Relaxed structures: WMoGeSi3

Films of WMoGeSi3 with (110) faces were cut to different thicknesses. Each has the bulk's composition, and bare surfaces. The in-plane lattice was held at the bulk's, and all atoms relaxed.

The (110) surface of WMoGeSi3 (P4mm), 4.6 Å film, relaxed in PBEsol (VASP):
12
Lattice="7.9184 0 0 0 4.5598 0 0 0 15.2812" pbc="T T F"
Ge 2.639 2.28 6.124
Si 5.352 2.28 6.367
Mo 7.883 2.28 6.533
Si 1.259 0 6.621
Si 6.609 0 6.589
W 3.972 0 6.837
W 3.972 2.28 8.444
Mo 7.883 0 8.748
Si 1.259 2.28 8.661
Si 6.609 2.28 8.692
Si 5.352 0 8.914
Ge 2.639 0 9.157

The (110) surface of WMoGeSi3 (P4mm), 6.8 Å film, relaxed in PBEsol (VASP):
18
Lattice="7.9184 0 0 0 4.5598 0 0 0 17.5624" pbc="T T F"
Ge 2.73 2.28 6.276
Si 1.203 0 6.49
Si 6.604 0 6.536
Si 5.313 2.28 6.539
W 4.021 0 6.643
Mo 7.883 2.28 6.626
Ge 2.617 0 8.781
Si 5.295 0 8.781
Mo 7.884 0 8.781
Si 1.259 2.28 8.781
W 3.962 2.28 8.781
Si 6.618 2.28 8.781
W 4.021 0 10.919
Mo 7.883 2.28 10.936
Si 6.604 0 11.026
Si 5.313 2.28 11.024
Si 1.203 0 11.072
Ge 2.73 2.28 11.287

The (110) surface of WMoGeSi3 (P4mm), 9.1 Å film, relaxed in PBEsol (VASP):
24
Lattice="7.9184 0 0 0 4.5598 0 0 0 19.8436" pbc="T T F"
Ge 2.733 2.28 6.259
Si 1.187 0 6.488
Si 5.311 2.28 6.513
W 4.034 0 6.618
Si 6.613 0 6.577
Mo 7.88 2.28 6.627
Si 1.268 2.28 8.735
Ge 2.626 0 8.754
Si 5.293 0 8.8
Mo 7.894 0 8.832
W 3.985 2.28 8.771
Si 6.605 2.28 8.775
Si 5.293 2.28 11.043
Mo 7.894 2.28 11.012
Si 1.268 0 11.109
W 3.985 0 11.073
Si 6.605 0 11.069
Ge 2.626 2.28 11.09
Mo 7.88 0 13.216
W 4.034 2.28 13.225
Si 5.311 0 13.331
Si 6.613 2.28 13.267
Si 1.187 2.28 13.356
Ge 2.733 0 13.584
